Relaxed structures: Nb2Se

In a sheet of Nb2Se, one Nb atom in 16 (13-fold site) was replaced by Sb or W. All runs used one cell of 24 atoms, in which the atoms and the in-plane lattice relaxed.

A sheet of Nb2Se, relaxed in r2SCAN (VASP):
24
Lattice="6.7852 0 0 0 6.7852 0 0 0 20.1861" pbc="T T F"
Se 0 1.696 6.501
Se 3.393 1.696 6.501
Se 0 5.089 6.501
Se 3.393 5.089 6.501
Nb 1.696 0 7.679
Nb 5.089 0 7.679
Nb 1.696 3.393 7.679
Nb 5.089 3.393 7.679
Nb 0 1.696 9.337
Nb 3.393 1.696 9.337
Nb 0 5.089 9.337
Nb 3.393 5.089 9.337
Nb 1.696 0 10.849
Nb 5.089 0 10.849
Nb 1.696 3.393 10.849
Nb 5.089 3.393 10.849
Nb 0 1.696 12.507
Nb 3.393 1.696 12.507
Nb 0 5.089 12.507
Nb 3.393 5.089 12.507
Se 1.696 0 13.686
Se 5.089 0 13.686
Se 1.696 3.393 13.686
Se 5.089 3.393 13.686

A sheet of Nb2Se, relaxed in PBEsol (GPAW):
24
Lattice="6.7162 0 0 0 6.7162 0 0 0 20.1861" pbc="T T F"
Se 0 1.679 6.527
Se 3.358 1.679 6.527
Se 0 5.037 6.527
Se 3.358 5.037 6.527
Nb 1.679 0 7.704
Nb 5.037 0 7.704
Nb 1.679 3.358 7.704
Nb 5.037 3.358 7.704
Nb 0 1.679 9.352
Nb 3.358 1.679 9.352
Nb 0 5.037 9.352
Nb 3.358 5.037 9.352
Nb 1.679 0 10.835
Nb 5.037 0 10.835
Nb 1.679 3.358 10.835
Nb 5.037 3.358 10.835
Nb 0 1.679 12.482
Nb 3.358 1.679 12.482
Nb 0 5.037 12.482
Nb 3.358 5.037 12.482
Se 1.679 0 13.659
Se 5.037 0 13.659
Se 1.679 3.358 13.659
Se 5.037 3.358 13.659

A sheet of Nb2Se, relaxed in vdW-DF2 (VASP):
24
Lattice="6.9475 0 0 0 6.9475 0 0 0 20.1861" pbc="T T F"
Se 0 1.737 6.39
Se 3.474 1.737 6.39
Se 0 5.211 6.39
Se 3.474 5.211 6.39
Nb 1.737 0 7.642
Nb 5.211 0 7.642
Nb 1.737 3.474 7.642
Nb 5.211 3.474 7.642
Nb 0 1.737 9.324
Nb 3.474 1.737 9.324
Nb 0 5.211 9.324
Nb 3.474 5.211 9.324
Nb 1.737 0 10.862
Nb 5.211 0 10.862
Nb 1.737 3.474 10.862
Nb 5.211 3.474 10.862
Nb 0 1.737 12.545
Nb 3.474 1.737 12.545
Nb 0 5.211 12.545
Nb 3.474 5.211 12.545
Se 1.737 0 13.796
Se 5.211 0 13.796
Se 1.737 3.474 13.796
Se 5.211 3.474 13.796

Sb substituting for Nb (13-fold site) in a sheet of Nb2Se, 1 in 16, relaxed in r2SCAN (VASP):
24
Lattice="6.8703 0 0 0 6.8703 0 0 0 20.1861" pbc="T T F"
Se 3.532 1.815 6.491
Se 6.773 1.815 6.491
Se 3.532 5.056 6.491
Se 6.773 5.056 6.491
Nb 5.153 0 7.632
Nb 1.718 3.435 7.632
Nb 5.153 3.435 7.625
Sb 1.718 0 7.961
Nb 3.463 1.745 9.335
Nb 6.843 1.745 9.335
Nb 3.463 5.125 9.335
Nb 6.843 5.125 9.335
Nb 5.153 0 10.844
Nb 1.718 3.435 10.844
Nb 1.718 0 10.866
Nb 5.153 3.435 10.881
Nb 3.445 1.727 12.493
Nb 6.86 1.727 12.493
Nb 3.445 5.143 12.493
Nb 6.86 5.143 12.493
Se 1.718 0 13.64
Se 5.153 0 13.674
Se 1.718 3.435 13.674
Se 5.153 3.435 13.682

Sb substituting for Nb (13-fold site) in a sheet of Nb2Se, 1 in 16, relaxed in PBEsol (GPAW):
24
Lattice="6.7984 0 0 0 6.7984 0 0 0 20.1861" pbc="T T F"
Se 3.494 1.795 6.517
Se 6.703 1.795 6.517
Se 3.494 5.004 6.517
Se 6.703 5.004 6.517
Nb 5.099 0 7.668
Nb 1.7 3.399 7.668
Nb 5.099 3.399 7.673
Sb 1.7 0 7.948
Nb 3.425 1.725 9.349
Nb 6.773 1.725 9.349
Nb 3.425 5.073 9.349
Nb 6.773 5.073 9.349
Nb 1.7 0 10.849
Nb 5.099 0 10.831
Nb 1.7 3.399 10.831
Nb 5.099 3.399 10.873
Nb 3.409 1.709 12.466
Nb 6.789 1.709 12.466
Nb 3.409 5.089 12.466
Nb 6.789 5.089 12.466
Se 1.7 0 13.607
Se 5.099 0 13.648
Se 1.7 3.399 13.648
Se 5.099 3.399 13.658

Sb substituting for Nb (13-fold site) in a sheet of Nb2Se, 1 in 16, relaxed in vdW-DF2 (VASP):
24
Lattice="7.0429 0 0 0 7.0429 0 0 0 20.1861" pbc="T T F"
Se 3.629 1.868 6.372
Se 6.936 1.868 6.372
Se 3.629 5.175 6.372
Se 6.936 5.175 6.372
Nb 5.282 0 7.594
Nb 1.761 3.521 7.594
Nb 5.282 3.521 7.561
Sb 1.761 0 7.936
Nb 3.555 1.794 9.328
Nb 7.009 1.794 9.328
Nb 3.555 5.249 9.328
Nb 7.009 5.249 9.328
Nb 1.761 0 10.898
Nb 5.282 0 10.858
Nb 1.761 3.521 10.858
Nb 5.282 3.521 10.891
Nb 3.528 1.767 12.531
Nb 7.037 1.767 12.531
Nb 3.528 5.276 12.531
Nb 7.037 5.276 12.531
Se 1.761 0 13.763
Se 5.282 0 13.785
Se 1.761 3.521 13.785
Se 5.282 3.521 13.785

W substituting for Nb (13-fold site) in a sheet of Nb2Se, 1 in 16, relaxed in r2SCAN (VASP):
24
Lattice="6.767 0 0 0 6.767 0 0 0 20.1861" pbc="T T F"
Se 0.013 1.679 6.491
Se 3.371 1.679 6.491
Se 0.013 5.088 6.491
Se 3.371 5.088 6.491
Nb 5.075 3.383 7.594
Nb 5.075 0 7.668
Nb 1.692 3.383 7.668
W 1.692 0 7.88
Nb 0.006 1.685 9.322
Nb 3.377 1.685 9.322
Nb 0.006 5.082 9.322
Nb 3.377 5.082 9.322
Nb 5.075 3.383 10.803
Nb 1.692 0 10.893
Nb 5.075 0 10.851
Nb 1.692 3.383 10.851
Nb 0.011 1.681 12.506
Nb 3.373 1.681 12.506
Nb 0.011 5.086 12.506
Nb 3.373 5.086 12.506
Se 5.075 3.383 13.645
Se 1.692 0 13.723
Se 5.075 0 13.69
Se 1.692 3.383 13.69

W substituting for Nb (13-fold site) in a sheet of Nb2Se, 1 in 16, relaxed in PBEsol (GPAW):
24
Lattice="6.6968 0 0 0 6.6968 0 0 0 20.1861" pbc="T T F"
Se 0.018 1.656 6.519
Se 3.33 1.656 6.519
Se 0.018 5.041 6.519
Se 3.33 5.041 6.519
Nb 5.023 0 7.699
Nb 1.674 3.348 7.699
Nb 5.023 3.348 7.651
W 1.674 0 7.844
Nb 0.004 1.67 9.338
Nb 3.344 1.67 9.338
Nb 0.004 5.027 9.338
Nb 3.344 5.027 9.338
Nb 5.023 0 10.835
Nb 1.674 3.348 10.835
Nb 5.023 3.348 10.813
Nb 1.674 0 10.861
Nb 0.005 1.669 12.48
Nb 3.343 1.669 12.48
Nb 0.005 5.028 12.48
Nb 3.343 5.028 12.48
Se 5.023 3.348 13.64
Se 1.674 0 13.678
Se 5.023 0 13.665
Se 1.674 3.348 13.665

W substituting for Nb (13-fold site) in a sheet of Nb2Se, 1 in 16, relaxed in vdW-DF2 (VASP):
24
Lattice="6.936 0 0 0 6.936 0 0 0 20.1861" pbc="T T F"
Se 0 1.734 6.37
Se 3.468 1.734 6.37
Se 0 5.202 6.37
Se 3.468 5.202 6.37
Nb 5.202 3.468 7.52
Nb 5.202 0 7.624
Nb 1.734 3.468 7.624
W 1.734 0 7.916
Nb 0.004 1.73 9.309
Nb 3.464 1.73 9.309
Nb 0.004 5.206 9.309
Nb 3.464 5.206 9.309
Nb 5.202 3.468 10.811
Nb 1.734 0 10.92
Nb 5.202 0 10.866
Nb 1.734 3.468 10.866
Nb 0.01 1.724 12.543
Nb 3.458 1.724 12.543
Nb 0.01 5.212 12.543
Nb 3.458 5.212 12.543
Se 1.734 0 13.84
Se 5.202 0 13.799
Se 1.734 3.468 13.799
Se 5.202 3.468 13.758
